Computed properties of FePtCu2 (I-4m2)

The starting structure is a calculated one from the Alexandria database (agm003177220).

Method
The geometry is from PBEsol (VASP, 500 eV cutoff) under symmetry constraints. Single-point runs followed with the hybrid HSE06 (our DFT code). Values from the machine-learned potential MACE-MPA-0 follow a separate relaxation.

Computing times, on virtual CPUs of a shared AMD EPYC server
Method | k-points | One run
PBEsol (VASP) | 14×14×14 | not given
r2SCAN (our DFT code) | 14×14×14 | 93 s on 1 CPU
TASK (VASP) | 14×14×14 | not given
HSE06 (our DFT code) | 11×11×11 | 64 s on 12 CPUs
HSEsol (our DFT code) | 11×11×11 | 82 s on 12 CPUs
MACE-MPA-0 | n/a | under 1 s on 1 CPU
PBEsol+DMFT (w2dynamics) | 18×18×18 | not given
One run is the wall time to compute the 4-atom cell from scratch, at fixed geometry with those k-points, plus any analysis of its bands, orbitals and charges, which differs between methods. DMFT's k-points and times are for primitive cells, which can have fewer atoms, and one run covers its bands and all the iterations of its loop.

The anisotropy is the energy with the spins across an axis, as a mean over such directions, less that with them along it. Here that axis is the crystal's main axis of symmetry. It is the spin-orbit part alone, with no dipolar or shape energy, for a perfectly ordered crystal at 0 K, from the magnetic force theorem on a finer k-mesh than the one listed (in the first method, 24×24×24). In tests on 17 metals, PBEsol gave the measured sign for 16, but came within a factor of two for only 10. HSE06 tends to make a metal's bands too wide and its moments too large, so a GGA is often nearer to measurement. Bulk FePtCu2 was computed with parallel spins. At its relaxed geometry under PBEsol, the lower of two antiparallel starts ends about 75 meV per magnetic atom higher, and no other order was tried.

Properties
Property | Method and value
Formation energy (eV/atom) | PBEsol gives −0.057, MACE-MPA-0 gives −0.091
Spin moment per atom (μB) | PBEsol gives 0.83, HSE06 gives 0.94
Volume per atom (Å³) | PBEsol gives 12.44, MACE-MPA-0 gives 13.05
Magnetocrystalline anisotropy (positive for an easy axis), in meV/atom | PBEsol gives 0.153

It has no band gap in PBEsol. It has none in HSE06 or HSEsol either. r2SCAN in our DFT code disagrees on the magnetocrystalline anisotropy (positive for an easy axis), giving 0.007 meV/atom. Dynamical mean-field theory (PBEsol+DMFT in w2dynamics; U = 6.6 eV and J = 0.82 eV on Fe d) describes the paramagnet at 600 K. Such results depend on U and J. The paramagnet is a metal whose carriers scatter strongly off the large moments of Fe, so no mass enhancement is given. It has unscreened d moments of up to 2.6 μB.

Stability
At 0 K, PBEsol in our DFT code finds no imaginary vibration at the zone centre.

Structure
The crystal is tetragonal, I-4m2 (No. 119), with a = 3.693 Å, c = 7.299 Å. Its sites are Fe 2a (0, 0, 0); Cu 2b (0, 0, 1/2), 2c (0, 1/2, 1/4); Pt 2d (1/2, 0, 1/4).